Relaxed structures: CdTe

In CdTe, one Te atom in 18 was replaced by S or Sn. All runs used one cell of 36 atoms, in which the atoms and the lattice relaxed.

CdTe (P63mc), relaxed in vdW-DF3-opt1 (Quantum ESPRESSO):
{"group": "P6_3mc", "cell": {"a": 4.606, "c": 7.57}, "sites": [["Cd", "2b", "1/3", "2/3", 0.4997], ["Te", "2b", "1/3", "2/3", 0.126]]}

CdTe (P63mc), relaxed in r2SCAN+rVV10 (our DFT code):
{"group": "P6_3mc", "cell": {"a": 4.602, "c": 7.553}, "sites": [["Cd", "2b", "1/3", "2/3", 0.4999], ["Te", "2b", "1/3", "2/3", 0.1258]]}

S substituting for Te in CdTe (P63mc), 1 in 18, relaxed in HSE06 (our DFT code):
{"group": "R3m", "cell": {"a": 13.83, "c": 22.654}, "sites": [["Cd", "3a", 0, 0, 0.1013], ["Cd", "3a", 0, 0, 0.4443], ["Cd", "3a", 0, 0, 0.7772], ["Cd", "9b", 0.1028, 0.2056, 0.9487], ["Cd", "9b", 0.1102, 0.5551, 0.2783], ["Cd", "9b", 0.1108, 0.2216, 0.276], ["Cd", "18c", 0.0004, 0.3319, 0.7782], ["S", "3a", 0, 0, 0.9863], ["Te", "3a", 0, 0, 0.3192], ["Te", "3a", 0, 0, 0.6526], ["Te", "9b", 0.1096, 0.2193, 0.1503], ["Te", "9b", 0.1099, 0.2199, 0.8227], ["Te", "9b", 0.1111, 0.5556, 0.153], ["Te", "18c", 0.001, 0.3314, 0.9861]]}

S substituting for Te in CdTe (P63mc), 1 in 18, relaxed in PBEsol (our DFT code):
{"group": "R3m", "cell": {"a": 13.67, "c": 22.407}, "sites": [["Cd", "3a", 0, 0, 0.101], ["Cd", "3a", 0, 0, 0.4442], ["Cd", "3a", 0, 0, 0.7771], ["Cd", "9b", 0.1027, 0.2053, 0.9489], ["Cd", "9b", 0.1101, 0.5551, 0.2783], ["Cd", "9b", 0.1108, 0.2216, 0.2758], ["Cd", "18c", 0.0003, 0.3317, 0.7782], ["S", "3a", 0, 0, 0.9863], ["Te", "3a", 0, 0, 0.3192], ["Te", "3a", 0, 0, 0.6526], ["Te", "9b", 0.1096, 0.2192, 0.1502], ["Te", "9b", 0.1099, 0.2199, 0.8229], ["Te", "9b", 0.1111, 0.2222, 0.4865], ["Te", "18c", 0.0012, 0.3316, 0.9861]]}

S substituting for Te in CdTe (P63mc), 1 in 18, relaxed in r2SCAN (our DFT code):
{"group": "R3m", "cell": {"a": 13.815, "c": 22.646}, "sites": [["Cd", "3a", 0, 0, 0.1011], ["Cd", "3a", 0, 0, 0.4441], ["Cd", "3a", 0, 0, 0.7772], ["Cd", "9b", 0.1027, 0.2053, 0.9489], ["Cd", "9b", 0.1102, 0.5551, 0.2782], ["Cd", "9b", 0.1108, 0.2217, 0.2759], ["Cd", "18c", 0.0004, 0.3317, 0.7782], ["S", "3a", 0, 0, 0.9864], ["Te", "3a", 0, 0, 0.3191], ["Te", "3a", 0, 0, 0.6527], ["Te", "9b", 0.1096, 0.2193, 0.1502], ["Te", "9b", 0.1099, 0.2198, 0.8229], ["Te", "9b", 0.1111, 0.2222, 0.4864], ["Te", "18c", 0.0011, 0.3314, 0.9861]]}

S substituting for Te in CdTe (P63mc), 1 in 18, relaxed in vdW-DF3-opt1 (Quantum ESPRESSO):
{"group": "R3m", "cell": {"a": 13.738, "c": 22.573}, "sites": [["Cd", "3a", 0, 0, 0.1107], ["Cd", "3a", 0, 0, 0.4437], ["Cd", "3a", 0, 0, 0.7675], ["Cd", "9b", 0.1026, 0.2052, 0.6155], ["Cd", "9b", 0.1101, 0.555, 0.945], ["Cd", "9b", 0.1108, 0.2216, 0.9422], ["Cd", "18c", 0.0002, 0.3315, 0.4448], ["S", "3a", 0, 0, 0.6531], ["Te", "3a", 0, 0, 0.3194], ["Te", "3a", 0, 0, 0.9859], ["Te", "9b", 0.1096, 0.2192, 0.8168], ["Te", "9b", 0.1099, 0.2199, 0.4897], ["Te", "9b", 0.1111, 0.2221, 0.1533], ["Te", "18c", 0.0013, 0.3317, 0.6529]]}

S substituting for Te in CdTe (P63mc), 1 in 18, relaxed in r2SCAN+rVV10 (our DFT code):
{"group": "R3m", "cell": {"a": 13.727, "c": 22.522}, "sites": [["Cd", "3a", 0, 0, 0.101], ["Cd", "3a", 0, 0, 0.4439], ["Cd", "3a", 0, 0, 0.7771], ["Cd", "9b", 0.1026, 0.2052, 0.949], ["Cd", "9b", 0.1102, 0.5551, 0.2782], ["Cd", "9b", 0.1109, 0.2217, 0.2757], ["Cd", "18c", 0.0003, 0.3315, 0.7782], ["S", "3a", 0, 0, 0.9864], ["Te", "3a", 0, 0, 0.3191], ["Te", "3a", 0, 0, 0.6527], ["Te", "9b", 0.1096, 0.2192, 0.1502], ["Te", "9b", 0.1099, 0.2198, 0.8231], ["Te", "9b", 0.111, 0.2221, 0.4865], ["Te", "18c", 0.0012, 0.3316, 0.9862]]}

Sn substituting for Te in CdTe (P63mc), 1 in 18, spin-polarized, relaxed in HSE06 (our DFT code):
{"group": "R3m", "cell": {"a": 13.869, "c": 23.011}, "sites": [["Cd", "3a", 0, 0, 0.1124], ["Cd", "3a", 0, 0, 0.442], ["Cd", "3a", 0, 0, 0.7774], ["Cd", "9b", 0.11, 0.555, 0.6135], ["Cd", "9b", 0.11, 0.555, 0.9441], ["Cd", "9b", 0.1111, 0.2221, 0.6054], ["Cd", "18c", 0.0007, 0.3372, 0.4445], ["Sn", "3a", 0, 0, 0.6578], ["Te", "3a", 0, 0, 0.3183], ["Te", "3a", 0, 0, 0.9885], ["Te", "9b", 0.1102, 0.5551, 0.82], ["Te", "9b", 0.1105, 0.5552, 0.1496], ["Te", "9b", 0.111, 0.2221, 0.8236], ["Te", "18c", 0.0003, 0.3305, 0.6537]]}

Sn substituting for Te in CdTe (P63mc), 1 in 18, spin-polarized, relaxed in PBEsol (our DFT code) (doubtful):
{"group": "R3m", "cell": {"a": 13.652, "c": 22.821}, "sites": [["Cd", "3a", 0, 0, 0.1125], ["Cd", "3a", 0, 0, 0.4412], ["Cd", "3a", 0, 0, 0.777], ["Cd", "9b", 0.1071, 0.2142, 0.6054], ["Cd", "9b", 0.1093, 0.5546, 0.9442], ["Cd", "9b", 0.1096, 0.5548, 0.6135], ["Cd", "18c", 0.0008, 0.3373, 0.444], ["Sn", "3a", 0, 0, 0.6587], ["Te", "3a", 0, 0, 0.318], ["Te", "3a", 0, 0, 0.989], ["Te", "9b", 0.1099, 0.5549, 0.8204], ["Te", "9b", 0.1102, 0.5551, 0.1497], ["Te", "9b", 0.1108, 0.2216, 0.8241], ["Te", "18c", 0.0015, 0.3298, 0.6537]]}

Sn substituting for Te in CdTe (P63mc), 1 in 18, spin-polarized, relaxed in r2SCAN (our DFT code):
{"group": "R3m", "cell": {"a": 13.849, "c": 22.98}, "sites": [["Cd", "3a", 0, 0, 0.1125], ["Cd", "3a", 0, 0, 0.4419], ["Cd", "3a", 0, 0, 0.7763], ["Cd", "9b", 0.1098, 0.5549, 0.9442], ["Cd", "9b", 0.1099, 0.2197, 0.6059], ["Cd", "9b", 0.1102, 0.5551, 0.6133], ["Cd", "18c", 0.0006, 0.3371, 0.4445], ["Sn", "3a", 0, 0, 0.6569], ["Te", "3a", 0, 0, 0.3183], ["Te", "3a", 0, 0, 0.9886], ["Te", "9b", 0.1101, 0.5551, 0.8201], ["Te", "9b", 0.1105, 0.5553, 0.1498], ["Te", "9b", 0.1108, 0.2215, 0.8234], ["Te", "18c", 0.0006, 0.3305, 0.6537]]}

Sn substituting for Te in CdTe (P63mc), 1 in 18, spin-polarized, relaxed in r2SCAN+rVV10 (our DFT code):
{"group": "R3m", "cell": {"a": 13.753, "c": 22.864}, "sites": [["Cd", "3a", 0, 0, 0.1129], ["Cd", "3a", 0, 0, 0.4414], ["Cd", "3a", 0, 0, 0.7766], ["Cd", "9b", 0.1093, 0.2186, 0.6054], ["Cd", "9b", 0.1095, 0.5548, 0.9442], ["Cd", "9b", 0.1101, 0.5551, 0.6138], ["Cd", "18c", 0.0008, 0.3376, 0.4443], ["Sn", "3a", 0, 0, 0.6572], ["Te", "3a", 0, 0, 0.318], ["Te", "3a", 0, 0, 0.9891], ["Te", "9b", 0.1098, 0.5549, 0.8202], ["Te", "9b", 0.1105, 0.5553, 0.1495], ["Te", "9b", 0.1106, 0.2213, 0.8239], ["Te", "18c", 0.0009, 0.3301, 0.6537]]}
